Cubic AgIn5Se8 from first principles

This crystal was derived from CuAl5Se8 (F-43m) by replacing Al by In, then replacing Cu by Ag.

Structure relaxed by r2SCAN in our DFT code. Relaxed separately: PBEsol (GPAW) and the machine-learned potential PET-OMAD-S.

Computing times, on virtual CPUs of a shared Intel Xeon (Granite Rapids) server
Method | k-points | One run
r2SCAN (our DFT code) | 5×5×5 | 5 min on 1 CPU
r2SCAN (VASP) | 5×5×5 | not given
PBEsol (GPAW) | 5×5×5 | not given
PET-OMAD-S | n/a | under 1 s on 1 CPU
One run is the wall time to compute the 14-atom cell from scratch, at fixed geometry with those k-points, plus any analysis of its bands, orbitals and charges, which differs between methods.

The density of states is a broadened average over interpolated bands, and can be 20% or more from the value at the Fermi level itself.

The crystal is cubic (F-43m). Its primitive cell in fractional coordinates:
a, b, c = 8.071, 8.071, 8.071 Å; α, β, γ = 60°, 60°, 60°
In 0.25 0.25 0.25
In 0.8686 0.8686 0.3941
In 0.3941 0.8686 0.8686
In 0.8686 0.3941 0.8686
In 0.8686 0.8686 0.8686
Ag 0.5 0.5 0.5
Se 0.1157 0.1157 0.1157
Se 0.1157 0.6529 0.1157
Se 0.6529 0.1157 0.1157
Se 0.1157 0.1157 0.6529
Se 0.6317 0.6317 0.1048
Se 0.1048 0.6317 0.6317
Se 0.6317 0.1048 0.6317
Se 0.6317 0.6317 0.6317

Method | Formation energy (eV/atom) | Volume per atom (Å³) | Density of states within 0.4 eV of E_F (states/eV per atom)
r2SCAN | −0.639 | 26.56 | 0.27
PBEsol | −0.463 | 25.96 | 0.27
PET-OMAD-S | −0.455 | 26.04 | n/a

It has no band gap in r2SCAN, and the states at the Fermi level are mainly Se p.

A sample of this composition has been made, with a cell that fits P-42m (Matsumoto et al., 2019).

At 0 K, PET-OMAD-S finds it unstable, with imaginary vibration at the zone centre (down to 44i cm⁻¹).